Relaxed structures from a DFT study of vanadium (V, which isn't a vacancy) on Ca's site in CaF2 (Fm-3m)

They can include metastable forms and reference structures, such as a clean host or a free molecule. Learned potentials proposed many of the starting structures, and made any amorphous part.

A periodic cell (Ca19F40V, charge -3, atomic moments summing to 3.3 μB), relaxed in r2SCAN:
60
Lattice="-2.7192 5.4383 8.1575 8.1575 5.4383 2.7192 -8.1575 5.4383 -2.7192" pbc="T T T"
V -7.524 6.041 -2.28
Ca -5.556 5.494 -0.097
Ca -2.705 8.19 -0.061
Ca -2.724 2.76 -0.049
F -4.092 4.11 1.303
F -1.364 4.199 1.268
F -4.054 6.822 1.295
F -1.341 6.802 1.285
F 1.471 9.349 1.323
F -4.126 9.568 1.342
F 1.358 4.18 1.351
F 1.33 6.8 1.353
F -1.557 9.368 1.408
F -6.722 6.822 1.489
F 0.03 11.064 2.43
Ca 0.024 2.588 2.629
Ca -2.699 5.448 2.633
Ca 2.671 5.446 2.697
Ca -5.389 8.182 2.681
Ca -0.013 8.273 2.653
Ca -2.583 10.879 2.726
F -9.373 9.378 3.917
F -1.375 4.106 3.978
F -4.06 6.786 4.003
F -1.378 6.816 3.991
F 1.279 6.808 4.045
F 3.91 6.805 4.009
F -6.711 9.533 4.031
F -4.067 12.246 4.033
F 1.338 4.069 4.06
F -4.027 9.516 4.054
F 1.395 9.479 4.109
F -1.369 9.474 4.161
F -1.383 12.254 4.258
F 6.313 7.193 4.391
Ca -0.014 5.411 5.384
Ca 2.729 8.159 5.396
Ca -5.413 10.901 5.386
Ca 0.033 10.87 5.393
Ca -2.705 13.65 5.426
Ca -2.724 8.113 5.474
F -1.366 6.713 6.637
F 1.377 6.806 6.733
F -4.246 6.896 6.66
F -6.746 9.543 6.737
F 4.088 9.531 6.722
F -4.061 9.575 6.727
F -3.996 12.231 6.743
F -6.639 12.252 6.741
F -1.321 9.497 6.773
F 1.394 9.533 6.779
F -1.292 12.172 6.841
F 1.412 12.252 6.807
Ca -2.689 10.867 8.127
Ca 0.025 13.605 8.111
Ca -0.042 8.118 8.186
Ca 2.73 10.868 8.154
F 4.006 9.456 9.395
F 1.329 9.545 9.499
F 1.298 12.233 9.493

A periodic cell (Ca19F40V, charge -3, atomic moments summing to 3.2 μB), relaxed in r2SCAN:
60
Lattice="-2.7192 5.4383 8.1575 8.1575 5.4383 2.7192 -8.1575 5.4383 -2.7192" pbc="T T T"
F -6.585 7.04 -1.178
Ca -2.753 2.713 -0.052
Ca -5.53 5.343 -0.034
Ca -2.69 8.217 0.093
V 0.022 10.71 0.203
F -1.399 6.605 1.202
F -1.373 3.999 1.34
F -3.993 4.153 1.349
F 1.209 6.724 1.281
F -4.202 6.809 1.312
F -4.252 9.667 1.296
F 1.312 4.156 1.376
F 3.985 4.17 1.4
F -6.857 6.874 1.442
F -2.337 8.519 2.368
F 2.435 8.414 2.525
Ca 0.004 2.726 2.701
Ca -2.724 5.544 2.665
Ca 2.649 5.606 2.694
Ca -5.426 8.228 2.692
Ca -0.003 8.233 2.723
Ca -2.623 10.77 2.66
F 6.902 6.77 3.999
F -4.071 12.276 3.999
F -1.385 4.111 4.056
F 1.283 4.132 4.084
F -4.109 6.827 4.057
F -1.355 6.765 4.114
F 4.169 6.815 4.093
F -9.671 9.629 4.055
F -6.874 9.558 4.074
F -4.13 9.575 4.101
F -1.398 12.291 4.051
F 1.292 6.777 4.173
F -1.329 9.643 4.293
F 1.293 9.654 4.277
Ca 2.734 8.209 5.317
Ca -2.702 8.156 5.401
Ca -5.423 10.953 5.395
Ca -2.765 13.645 5.407
Ca -0.063 5.469 5.498
Ca -0.006 10.992 5.523
F -4.085 6.801 6.739
F -6.677 9.628 6.711
F 4.08 9.581 6.679
F -4.011 12.181 6.716
F -1.332 6.905 6.827
F 1.384 6.859 6.784
F -4.045 9.488 6.763
F 1.38 9.556 6.847
F -6.684 12.303 6.778
F -1.356 12.349 6.792
F 1.356 12.334 6.837
F -1.318 9.571 6.861
Ca -2.743 10.845 8.104
Ca 0.034 8.196 8.206
Ca 2.705 10.917 8.151
Ca -0.15 13.731 8.337
F 3.829 9.338 9.254
F 1.365 12.245 9.454

A periodic cell (Ca38F78V, charge -3, atomic moments summing to 3.2 μB), relaxed in r2SCAN:
117
Lattice="-8.1575 5.4383 8.1575 -8.1575 -8.1575 5.4383 8.1575 5.4383 8.1575" pbc="T T T"
F -2.379 -2.435 2.431
Ca -2.602 -0.159 2.672
F -4.098 -4.089 4.096
F -4.13 -1.318 4.123
F -4.086 1.359 4.068
F -1.396 1.374 4.097
F 1.329 1.369 4.19
F -1.308 -1.276 4.283
Ca -2.7 -2.708 5.368
Ca -5.436 0.035 5.444
Ca -5.437 -5.439 5.458
Ca -0.011 0.044 5.523
Ca -2.77 2.702 5.452
Ca 2.731 2.7 5.456
F -4.076 -4.051 6.795
F -6.826 -3.997 6.789
F -6.791 -1.353 6.757
F -4.08 -1.362 6.797
F -6.788 1.384 6.779
F -4.092 1.354 6.806
F -1.382 1.382 6.842
F -4.151 4.067 6.794
F -1.395 4.064 6.796
F 1.297 4.064 6.8
F 3.972 4.109 6.78
F -1.372 -1.365 6.879
F 1.364 1.377 6.878
F -6.575 -6.567 7.004
Ca -5.441 -2.726 8.149
Ca -8.168 -0.076 8.104
Ca -8.142 -5.488 8.171
Ca -2.738 -0.008 8.167
Ca -0.02 2.717 8.205
Ca -5.593 2.785 8.34
V -8.141 5.21 8.399
F -9.497 1.137 9.412
F -6.892 1.167 9.449
F -3.989 4.175 9.439
F 3.953 4.161 9.432
F -9.537 -4.114 9.524
F -6.795 -4.101 9.522
F -4.091 -4.086 9.501
F -9.54 -1.454 9.503
F -6.804 -1.436 9.503
F -4.109 -1.363 9.517
F -1.372 -1.356 9.533
F -4.046 1.312 9.475
F -1.36 4.078 9.52
F 1.324 4.081 9.52
F -1.375 1.358 9.553
F 1.337 1.353 9.553
F -5.706 2.928 10.671
Ca -8.172 -2.743 10.86
Ca -2.745 -2.729 10.887
Ca -0.012 -0.031 10.937
Ca -10.865 0.063 10.856
Ca -5.472 0.09 10.866
Ca -8.16 2.73 10.874
Ca -2.836 2.738 10.862
Ca 2.79 2.742 10.859
Ca -5.567 5.295 10.853
Ca -0.009 5.426 10.883
F -9.51 -1.376 12.214
F -6.826 -1.373 12.213
F -1.394 -1.395 12.209
F -12.22 -1.346 12.208
F -4.117 -1.336 12.224
F -1.369 1.36 12.245
F 1.366 1.394 12.235
F -1.366 4.077 12.223
F 1.352 4.089 12.222
F -4.104 6.795 12.226
F -1.374 6.793 12.219
F 1.34 6.799 12.225
F -9.498 1.283 12.295
F -6.831 1.277 12.329
F -4.039 1.321 12.275
F -4.029 4.116 12.302
F -6.864 4.15 12.447
Ca -5.458 2.72 13.521
Ca -10.88 -2.698 13.56
Ca -5.465 -2.695 13.562
Ca -2.676 -0.07 13.6
Ca -8.166 -0.019 13.616
Ca -0.012 2.707 13.568
Ca -2.74 5.458 13.604
Ca -0.034 8.164 13.629
F -1.61 9.312 14.716
F -1.242 -1.416 14.915
F -12.15 -1.331 14.91
F -4.087 1.347 14.95
F -9.526 1.355 14.942
F -1.389 4.006 14.925
F -1.336 6.698 14.922
F -9.488 -1.374 14.957
F -6.784 -1.362 14.961
F -4.036 -1.357 14.965
F -1.37 1.315 14.967
F -6.798 1.352 14.992
F -6.798 4.071 15.039
F -4.096 4.065 14.973
F -4.069 6.796 14.974
F 1.221 9.587 14.99
Ca -10.899 -0.011 16.305
Ca -5.422 -0.012 16.318
Ca -8.163 2.71 16.328
Ca -2.747 2.686 16.316
Ca -5.442 5.423 16.337
Ca -2.619 8.186 16.443
F -9.518 1.364 17.593
F -6.793 1.347 17.699
F -4.1 1.359 17.687
F -6.82 4.069 17.717
F -4.096 4.054 17.684
F -4.145 6.748 17.656
Ca -5.496 2.726 19.105
F -6.776 4.134 20.437

A periodic cell (Ca19F40V, charge -3, atomic moments summing to 3.2 μB), relaxed in r2SCAN:
60
Lattice="-2.7192 5.4383 8.1575 8.1575 5.4383 2.7192 -8.1575 5.4383 -2.7192" pbc="T T T"
F -4.13 4.071 -1.335
F -4.051 6.742 -1.274
F -6.711 6.964 -1.262
Ca -2.579 8.249 -0.109
Ca -2.71 2.695 0.003
Ca -5.469 5.484 -0.013
Ca 0.028 5.381 0.079
F -1.376 4.033 1.322
F -4.072 4.139 1.303
F 1.236 9.669 1.316
F -1.284 6.732 1.361
F -6.772 6.806 1.42
F 4.11 6.815 1.377
F -4.08 6.898 1.367
F -4.177 9.626 1.443
F 1.339 4.155 1.465
F 3.962 4.18 1.501
F 1.418 6.904 1.461
F -1.656 9.215 1.749
Ca -2.721 5.541 2.666
Ca -2.693 10.882 2.739
Ca -0.01 2.724 2.785
Ca 2.703 5.513 2.8
Ca -5.449 8.218 2.785
Ca 0.014 8.208 2.759
F -8.59 8.571 3.162
F -1.392 4.194 3.888
F -4.019 12.216 4.028
F 1.363 4.126 4.109
F -1.342 6.85 4.081
F 6.819 6.771 4.12
F -4.051 6.857 4.117
F 4.062 6.89 4.114
F -3.988 9.541 4.147
F 1.407 9.547 4.093
F -1.365 12.22 4.096
F 1.337 6.84 4.169
F -6.629 9.628 4.205
F -1.267 9.569 4.261
Ca -0.09 5.358 5.508
Ca -2.654 8.153 5.501
Ca -5.368 10.998 5.49
Ca 0.012 10.994 5.531
Ca -2.732 13.675 5.473
Ca 2.725 8.205 5.557
F 4.138 9.639 6.625
F 1.378 6.793 6.811
F -1.214 6.911 6.832
F -4.097 9.494 6.81
F 1.31 9.593 6.776
F -4.002 6.851 6.855
F -1.349 9.49 6.917
F -3.931 12.105 6.874
F 1.463 12.242 6.89
F -1.335 12.067 6.992
Ca -0.025 13.643 8.089
Ca 0.124 8.183 8.228
Ca 2.841 10.755 8.256
F 2.99 8.419 8.412
V 5.341 10.762 10.611

A periodic cell (Ca38F78V, charge -3, atomic moments summing to 3.2 μB), relaxed in r2SCAN:
117
Lattice="-8.1575 5.4383 8.1575 -8.1575 -8.1575 5.4383 8.1575 5.4383 8.1575" pbc="T T T"
F -1.674 -1.674 1.685
Ca -2.72 -0.026 2.725
F -4.062 -4.068 4.084
F -4.077 -1.358 4.121
F -4.056 1.34 4.077
F 1.373 1.35 4.11
F -1.365 1.362 4.12
F -1.314 -1.346 4.193
Ca -5.406 -5.452 5.448
Ca -2.71 -2.71 5.441
Ca 0.016 0.03 5.445
Ca -5.448 0.068 5.457
Ca -2.792 2.733 5.473
Ca 2.838 2.728 5.468
F -5.777 3.005 5.735
F -6.72 -6.739 6.824
F -6.783 -4.089 6.805
F -4.045 -4.08 6.807
F -6.782 -1.44 6.796
F -4.073 -1.363 6.808
F -1.361 -1.321 6.827
F -1.349 1.373 6.82
F 1.37 1.375 6.82
F -1.329 4.075 6.815
F 1.36 4.073 6.805
F -6.84 1.15 6.893
F -4.026 1.315 6.855
F -3.96 4.169 6.891
F 3.984 4.15 6.902
Ca -5.56 2.764 8.011
Ca -8.14 -5.503 8.142
Ca -5.417 -2.734 8.157
Ca -8.142 -0.092 8.206
Ca -2.717 -0.01 8.204
Ca 0.009 2.711 8.159
F -9.493 -4.122 9.527
F -6.786 -4.115 9.526
F -4.113 -4.04 9.48
F -9.517 -1.453 9.543
F -6.771 -1.407 9.546
F -4.063 -1.372 9.524
F -1.357 -1.34 9.549
F -9.472 1.211 9.531
F -6.756 1.345 9.542
F -4.068 1.365 9.525
F -1.338 1.371 9.538
F 1.377 1.37 9.528
F -6.929 4.139 9.459
F -4.133 4.066 9.527
F -1.383 4.077 9.522
F 1.314 4.078 9.512
F 3.957 4.14 9.56
Ca -8.166 2.701 10.835
Ca -5.478 5.434 10.822
Ca -8.139 -2.768 10.888
Ca -10.883 -0.017 10.868
Ca -5.389 -0.015 10.87
Ca 0.041 -0.04 10.899
Ca -2.74 2.716 10.874
Ca 2.749 2.731 10.875
Ca 0.007 5.417 10.868
Ca -2.567 -2.911 10.953
F -9.468 -1.363 12.235
F -6.772 -1.358 12.235
F -4.02 -1.361 12.234
F -4.054 1.344 12.247
F -1.359 1.329 12.235
F -9.515 1.354 12.226
F -6.772 1.35 12.215
F 1.373 1.412 12.244
F -1.355 4.039 12.239
F -6.779 4.064 12.206
F -4.062 4.083 12.236
F 1.371 4.081 12.24
F -1.326 6.705 12.161
F 1.338 6.732 12.173
F -4.115 6.756 12.207
F -1.242 -1.392 12.293
F -12.159 -1.343 12.26
Ca -10.854 -2.683 13.627
Ca -5.435 -2.685 13.626
Ca -2.663 -0.081 13.616
Ca -8.142 0.018 13.582
Ca -5.404 2.718 13.576
Ca 0.012 2.692 13.594
Ca -2.694 5.508 13.604
Ca 0 8.16 13.617
F -2.453 8.359 13.813
F -4.06 1.342 14.941
F -9.502 1.374 14.889
F -6.775 1.376 14.875
F -6.766 4.107 14.906
F -12.176 -1.352 14.985
F -1.347 -1.44 15
F -9.485 -1.334 14.953
F -6.799 -1.336 14.952
F -4.087 -1.327 14.985
F -1.341 1.3 14.959
F -1.352 3.979 14.956
F -4.056 4.059 14.954
F -1.283 6.576 15.028
F -4.121 6.723 14.999
V -0.031 10.673 16.042
Ca -2.581 8.175 16.179
Ca -2.716 2.686 16.312
Ca -8.144 2.774 16.261
Ca -5.413 5.426 16.345
Ca -10.845 0.009 16.416
Ca -5.447 0.015 16.391
F -9.431 1.432 17.487
F -6.823 1.455 17.463
F -4.02 1.378 17.642
F -6.801 4.107 17.62
F -4.081 4.058 17.682
F -4.053 6.809 17.682
Ca -5.543 2.586 19.076
F -6.615 4.246 20.294

A periodic cell (Ca19F40V, charge -2, atomic moments summing to 3.6 μB), relaxed in r2SCAN:
60
Lattice="-2.7192 5.4383 8.1575 8.1575 5.4383 2.7192 -8.1575 5.4383 -2.7192" pbc="T T T"
F -6.936 6.708 -1.543
F -4.101 6.797 -1.356
F -4.054 4.119 -1.332
Ca -2.667 2.645 -0.069
Ca -5.475 5.403 -0.057
Ca 0.042 5.472 0.036
Ca -2.696 8.185 0.019
F -4.072 4.025 1.335
F -1.293 4.123 1.34
F -6.763 6.777 1.313
F -4.079 6.759 1.283
F -1.369 6.807 1.333
F 1.407 4.014 1.419
F 4.107 4.069 1.373
F 1.318 6.74 1.439
F 3.905 6.718 1.44
F 1.422 9.396 1.438
F -4.101 9.465 1.383
F -1.379 9.486 1.448
Ca 0.007 2.675 2.71
Ca -2.692 5.372 2.659
Ca -0.007 8.163 2.737
Ca -2.694 10.857 2.745
Ca 2.701 5.395 2.777
Ca -5.411 8.106 2.772
F -4.017 6.69 3.886
F -1.359 6.737 3.983
F -4.041 9.516 4.047
F -1.328 4.04 4.064
F 1.356 4.032 4.12
F 4 6.732 4.12
F 1.342 6.791 4.123
F -9.437 9.516 4.112
F -6.763 9.507 4.078
F 1.378 9.511 4.131
F -3.994 12.226 4.122
F -1.349 9.479 4.156
F -1.291 12.202 4.222
F 6.534 7.05 4.418
Ca -0.002 5.428 5.456
Ca -2.774 8.084 5.477
Ca 2.759 8.132 5.467
Ca -5.373 10.816 5.472
Ca 0.017 10.835 5.487
Ca -2.667 13.623 5.481
F -5.007 7.724 5.856
F -1.004 7.081 6.534
F 1.513 6.75 6.843
F 1.419 9.503 6.836
F 4.106 9.484 6.81
F 1.331 12.203 6.766
F -4.077 12.289 6.805
F -1.31 9.604 6.886
F -3.954 9.667 6.856
F -1.339 12.274 6.875
V -2.967 5.6 7.828
Ca 0.032 8.15 8.161
Ca 2.771 10.963 8.196
Ca 0.053 13.607 8.206
F 4.094 9.492 9.524

A periodic cell (Ca19F40V, charge +2, atomic moments summing to 1 μB), relaxed in r2SCAN:
60
Lattice="-2.7192 5.4383 8.1575 8.1575 5.4383 2.7192 -8.1575 5.4383 -2.7192" pbc="T T T"
F -6.86 6.539 -1.473
F -4.193 4.073 -1.366
F -4.121 6.808 -1.336
Ca -2.766 2.774 -0.065
Ca 0.003 5.443 0.007
Ca -5.381 5.425 0.07
Ca -2.74 8.118 0.052
V 0.134 10.715 0.155
F -6.805 6.772 1.295
F -1.125 9.57 1.258
F 1.207 9.616 1.265
F -1.344 3.969 1.381
F 1.416 4.04 1.361
F -4.074 4.074 1.417
F -4.066 6.782 1.352
F -1.375 6.777 1.428
F 1.323 6.832 1.359
F 3.972 6.762 1.365
F -4.022 9.499 1.359
Ca 0.053 2.726 2.708
Ca 2.763 5.428 2.73
Ca -5.44 8.13 2.71
Ca -2.779 10.837 2.732
Ca -2.708 5.394 2.764
Ca -0.012 8.048 2.812
F 7.073 6.534 3.604
F -1.371 12.223 3.899
F -4.051 6.777 3.972
F -1.399 9.494 4.008
F 1.362 9.468 4.009
F -1.315 4.032 4.136
F 1.388 4.052 4.063
F 1.414 6.742 4.107
F 4.198 6.81 4.088
F -6.856 9.488 4.075
F -4.149 9.534 4.066
F -4.125 12.21 4.091
F -1.343 6.779 4.245
F -9.62 9.569 4.305
Ca 0.035 5.374 5.423
Ca -2.826 8.206 5.404
Ca -0.004 10.825 5.382
Ca -5.506 10.893 5.438
Ca -2.685 13.533 5.376
Ca 2.725 8.148 5.454
F -4.408 7.147 6.5
F -1.353 12.199 6.723
F 1.339 12.218 6.736
F 1.196 6.796 6.807
F -1.367 9.395 6.778
F 1.358 9.519 6.762
F -4.12 9.718 6.82
F -4.07 12.447 6.821
F 4.083 9.485 6.923
F -1.928 6.485 7.047
Ca 2.702 10.959 8.11
Ca 0.031 13.505 8.132
Ca 0.062 8.222 8.182
F 1.508 9.502 9.503
F 4.36 10.07 9.755

A periodic cell (Ca38F78V, charge +2, atomic moments summing to 1 μB), relaxed in r2SCAN:
117
Lattice="-8.1575 5.4383 8.1575 -8.1575 -8.1575 5.4383 8.1575 5.4383 8.1575" pbc="T T T"
Ca -2.76 -0.039 2.741
F -1.345 1.355 3.902
F -1.367 -1.374 4.002
F 1.386 1.388 4.012
F -4.086 -4.093 4.102
F -4.086 -1.385 4.069
F -4.064 1.331 4.066
Ca -5.439 -0.03 5.427
Ca 0.015 0.001 5.402
Ca -2.708 2.714 5.405
Ca -5.4 -5.391 5.488
Ca -2.719 -2.725 5.455
Ca 2.749 2.748 5.453
F -6.856 -7.028 6.676
F -1.343 -1.355 6.723
F -1.344 1.363 6.707
F -6.789 -4.125 6.806
F -4.078 -4.072 6.819
F -6.813 -1.358 6.805
F -4.082 -1.365 6.784
F -6.78 1.386 6.794
F -4.067 1.352 6.764
F 1.37 1.36 6.755
F -4.114 4.058 6.78
F -1.38 4.084 6.79
F 1.403 4.088 6.795
F 4.231 4.078 6.807
F -6.863 4.14 7.057
Ca -2.711 0.004 8.105
Ca -5.364 2.644 8.146
Ca 0 2.732 8.123
Ca -8.126 -5.382 8.183
Ca -5.441 -2.688 8.17
Ca -8.159 0.022 8.173
Ca -2.75 5.434 8.172
Ca 2.728 5.436 8.159
V -8.008 5.294 8.311
F -1.362 -1.358 9.388
F -9.284 4.139 9.387
F -6.936 4.223 9.447
F -9.503 -4.076 9.507
F -6.8 -4.055 9.526
F -4.086 -4.047 9.518
F -9.53 -1.336 9.525
F -6.818 -1.318 9.522
F -4.104 -1.313 9.497
F -4.072 1.358 9.506
F -1.389 1.392 9.46
F 1.331 1.364 9.49
F -6.806 1.452 9.528
F -4.169 4.083 9.527
F -1.384 4.092 9.501
F 1.372 4.068 9.517
F 4.13 4.054 9.532
F -9.542 1.393 9.558
Ca -2.765 -2.616 10.833
Ca -0.103 0.049 10.816
Ca -8.172 -2.697 10.893
Ca -10.906 -0.019 10.898
Ca -5.469 0.016 10.884
Ca -2.721 2.747 10.87
Ca 2.687 2.679 10.885
Ca 0.002 5.424 10.872
Ca -8.173 2.64 10.962
Ca -5.358 5.458 10.959
F -1.66 -1.053 11.953
F -4.208 -1.354 12.238
F 1.353 1.203 12.236
F -4.11 1.399 12.212
F -1.359 1.486 12.228
F 1.356 4.018 12.239
F -6.784 4.074 12.181
F -1.359 4.129 12.248
F 1.375 6.778 12.236
F -12.422 -1.375 12.258
F -9.604 -1.368 12.258
F -6.865 -1.358 12.255
F -9.531 1.334 12.28
F -6.817 1.352 12.28
F -4.064 4.099 12.265
F -4.052 6.818 12.279
F -1.33 6.815 12.262
F 0.822 -1.674 12.466
Ca -2.769 0.056 13.507
Ca -8.173 -0.023 13.642
Ca -5.441 2.722 13.623
Ca -0.009 2.717 13.597
Ca -2.704 5.453 13.622
Ca 0.045 8.123 13.567
F -1.079 -1.63 14.491
F -3.943 -1.36 14.95
F -4.081 1.368 14.943
F -9.537 -1.365 14.982
F -6.753 -1.373 14.964
F -12.27 -1.338 14.993
F -6.796 1.35 15
F -1.365 1.256 14.953
F -9.518 1.364 15.023
F -6.807 4.08 14.969
F -4.077 4.088 14.974
F -1.35 4.098 14.968
F -4.075 6.798 14.994
F -1.348 6.954 14.986
F -1.043 10.067 15.186
Ca -5.406 -0.018 16.301
Ca -8.153 2.721 16.33
Ca -2.715 2.719 16.307
Ca -5.461 5.428 16.325
Ca -10.862 0.021 16.363
Ca -2.772 8.109 16.366
F -6.779 1.334 17.741
F -4.07 1.347 17.665
F -4.085 4.051 17.688
F -4.102 6.775 17.699
F -9.512 1.365 17.825
F -6.799 4.075 17.8
Ca -5.413 2.677 18.995

A periodic cell (Ca19F40V, charge +3), relaxed in HSE06:
60
Lattice="-2.7192 5.4383 8.1575 8.1575 5.4383 2.7192 -8.1575 5.4383 -2.7192" pbc="T T T"
F -6.956 6.038 -1.491
F -4.254 4.069 -1.295
F -4.24 6.835 -1.323
Ca 0 5.439 0.002
Ca -2.749 8.058 -0.004
Ca -2.76 2.824 0.068
Ca -5.336 5.453 0.154
F -0.843 1.608 0.832
F 0.825 9.272 0.864
F -6.804 6.842 1.234
F -1.245 10.282 1.183
F 1.428 3.948 1.35
F 1.452 6.705 1.361
F -1.347 6.93 1.429
F -3.954 9.475 1.357
F -4.052 4.093 1.482
F -1.358 4.174 1.453
F -4.045 6.782 1.458
Ca 2.848 5.409 2.693
Ca -5.439 8.159 2.721
Ca -0.005 2.824 2.752
Ca -2.689 5.47 2.85
Ca 0.067 8.051 2.767
Ca -2.87 10.863 2.825
F -1.393 9.482 3.917
F 1.367 9.512 3.939
F -1.421 12.248 3.905
F 1.455 4.098 4.05
F 1.483 6.785 4.058
F 4.224 6.804 4.088
F -6.922 9.475 4.088
F -4.175 9.534 4.116
F -4.198 12.224 4.107
F -1.325 4.045 4.242
F -4.074 6.842 4.204
F -9.641 10.244 4.242
F -1.296 6.808 4.253
Ca 0.149 5.429 5.344
Ca -0.029 10.908 5.311
Ca 2.721 8.159 5.441
Ca -2.712 8.256 5.411
Ca -2.785 13.496 5.398
Ca -5.566 10.848 5.471
F 1.335 9.533 6.678
F -1.361 9.61 6.708
F 1.326 12.22 6.704
F -1.372 12.366 6.732
F 1.224 6.804 6.795
F -4.145 9.387 6.811
F -4.169 12.144 6.802
F -3.902 6.063 6.911
F 4.073 9.513 6.938
F -1.83 7.02 7.299
F -3.579 14.727 7.285
Ca 2.621 10.889 8.009
Ca 0.046 8.262 8.092
V -2.717 5.438 8.152
Ca 0.028 13.497 8.165
F 1.532 9.51 9.457
F 1.523 12.274 9.485

A periodic cell (Ca19F40V, charge +2, net moment 1 μB), relaxed in HSE06:
60
Lattice="-2.7192 5.4383 8.1575 8.1575 5.4383 2.7192 -8.1575 5.4383 -2.7192" pbc="T T T"
F -6.872 6.233 -1.442
F -4.22 4.09 -1.308
F -4.148 6.851 -1.317
V 0.01 0.006 0.003
Ca -2.738 2.762 0.039
Ca 0.004 5.443 0.004
Ca -2.702 8.143 0.019
Ca -5.357 5.47 0.107
F -0.9 1.542 0.9
F 0.896 9.37 0.967
F -1.315 10.127 1.231
F -6.787 6.837 1.295
F 1.427 3.967 1.352
F -4.047 4.08 1.448
F -1.349 4.153 1.426
F 1.421 6.739 1.357
F -4.034 6.787 1.423
F -1.344 6.926 1.43
F -4.014 9.484 1.373
Ca 0.02 2.752 2.719
Ca 2.819 5.427 2.699
Ca -5.435 8.16 2.722
Ca -2.694 5.459 2.819
Ca 0.043 8.115 2.758
Ca -2.822 10.852 2.8
F -1.402 12.234 3.934
F 1.42 4.099 4.043
F -1.39 9.473 3.994
F 1.38 9.522 3.966
F -4.085 6.838 4.149
F 1.45 6.801 4.06
F 4.208 6.801 4.096
F -6.848 9.485 4.074
F -4.132 9.535 4.123
F -4.159 12.24 4.109
F -1.322 4.036 4.173
F -1.308 6.794 4.228
F -9.541 10.092 4.224
Ca -0.02 10.895 5.348
Ca 0.108 5.416 5.374
Ca -2.731 8.186 5.446
Ca 2.723 8.163 5.446
Ca -2.751 13.554 5.414
Ca -5.528 10.865 5.468
F 1.333 9.518 6.721
F -1.366 9.587 6.742
F 1.319 12.228 6.741
F -1.367 12.358 6.738
F 1.243 6.801 6.792
F -4.138 9.4 6.814
F -4.131 12.173 6.81
F -3.976 6.206 6.873
F 4.066 9.522 6.926
F -1.784 6.954 7.229
F -3.592 14.789 7.229
Ca 0.024 8.193 8.13
Ca 2.641 10.91 8.057
Ca -0.012 13.589 8.145
F 1.511 9.527 9.476
F 1.442 12.292 9.485

A periodic cell (Ca19F40V, charge +1, net moment 2 μB), relaxed in HSE06:
60
Lattice="-2.7192 5.4383 8.1575 8.1575 5.4383 2.7192 -8.1575 5.4383 -2.7192" pbc="T T T"
F -6.931 6.664 -1.501
F -4.125 4.07 -1.347
F -4.128 6.808 -1.347
Ca -2.715 2.719 0.012
Ca -5.436 5.438 0
Ca 0.001 5.439 0.001
Ca -2.716 8.159 0.008
F 1.232 9.642 1.231
F -1.222 9.653 1.223
F -6.793 6.804 1.304
F -4.071 4.082 1.379
F -1.354 4.057 1.385
F 1.382 4.05 1.355
F -4.071 6.795 1.381
F -1.353 6.828 1.382
F 1.385 6.823 1.356
F -4.024 9.512 1.365
Ca 0.008 2.718 2.717
Ca -2.721 5.441 2.749
Ca 2.748 5.438 2.722
Ca -5.437 8.158 2.72
Ca 0.013 8.161 2.715
Ca -2.717 10.878 2.721
F 6.933 6.676 3.951
F -1.371 9.507 4.029
F 1.365 9.514 4.029
F -1.372 12.247 4.033
F -1.346 4.069 4.131
F 1.38 4.083 4.073
F -4.082 6.804 4.135
F -1.345 6.809 4.126
F 1.38 6.797 4.073
F 4.131 6.802 4.084
F -6.851 9.513 4.075
F -4.097 9.522 4.086
F -4.097 12.235 4.087
F -9.653 9.652 4.218
Ca 0 5.441 5.439
Ca -2.726 8.156 5.442
Ca 2.721 8.159 5.439
Ca -5.466 10.876 5.437
Ca 0.004 10.878 5.41
Ca -2.731 13.6 5.444
F 1.31 6.803 6.794
F -4.1 9.488 6.804
F -1.364 9.495 6.775
F 1.354 9.521 6.78
F 4.075 9.513 6.848
F 1.354 12.234 6.778
F -4.102 12.259 6.804
F -1.364 12.266 6.777
F -3.945 6.664 6.938
F -1.49 6.677 6.925
Ca -0.002 8.157 8.147
Ca -0.001 13.597 8.15
V -2.718 5.439 8.156
Ca 2.721 10.876 8.16
F 1.406 9.508 9.506
F 1.411 12.247 9.506
F 4.205 9.639 9.647

A periodic cell (Ca19F40V, net moment 3 μB), relaxed in HSE06:
60
Lattice="-2.7192 5.4383 8.1575 8.1575 5.4383 2.7192 -8.1575 5.4383 -2.7192" pbc="T T T"
F -4.093 4.069 -1.363
F -6.644 6.968 -1.201
V 0.001 0.001 0.001
Ca -2.694 2.687 0.002
Ca 0.001 5.439 0.001
Ca -5.424 5.472 0.002
Ca -2.715 8.151 -0.028
F -1.293 9.576 1.192
F -4.067 4.07 1.332
F 1.303 9.706 1.299
F -1.365 4.063 1.373
F 4.015 4.089 1.378
F 1.337 4.177 1.363
F -6.802 6.801 1.431
F -4.073 6.802 1.374
F -1.354 6.817 1.382
F 4.095 6.809 1.365
F 1.364 6.889 1.355
F -4.047 9.514 1.373
Ca 0.034 2.733 2.735
Ca -2.717 5.433 2.721
Ca 2.723 5.458 2.727
Ca -5.435 8.156 2.737
Ca 0.006 8.198 2.693
Ca -2.689 10.869 2.693
F 6.971 6.74 4.018
F -1.365 9.508 4.03
F 1.361 9.523 4.048
F -1.369 12.233 4.046
F -1.348 4.083 4.113
F 1.378 4.098 4.099
F -4.079 6.794 4.11
F -1.352 6.809 4.128
F 1.359 6.811 4.068
F 4.136 6.794 4.082
F -6.853 9.522 4.077
F -4.077 9.506 4.09
F -9.688 9.576 4.14
F -4.095 12.218 4.06
Ca 2.717 8.16 5.422
Ca -5.44 10.858 5.431
Ca 0 10.883 5.438
Ca -2.752 13.583 5.424
Ca -0.029 5.448 5.466
Ca -2.723 8.119 5.466
F 4.084 9.515 6.728
F 1.33 6.803 6.786
F -4.082 9.427 6.804
F -1.364 9.499 6.777
F 1.356 9.515 6.784
F -4.054 12.139 6.796
F -6.732 12.227 6.781
F 1.35 12.247 6.827
F -1.352 12.254 6.785
F -4.021 6.611 6.86
F -1.424 6.741 6.967
Ca -0.002 8.166 8.187
Ca 2.707 10.844 8.157
Ca -0.023 13.63 8.157
F 3.927 9.348 9.36
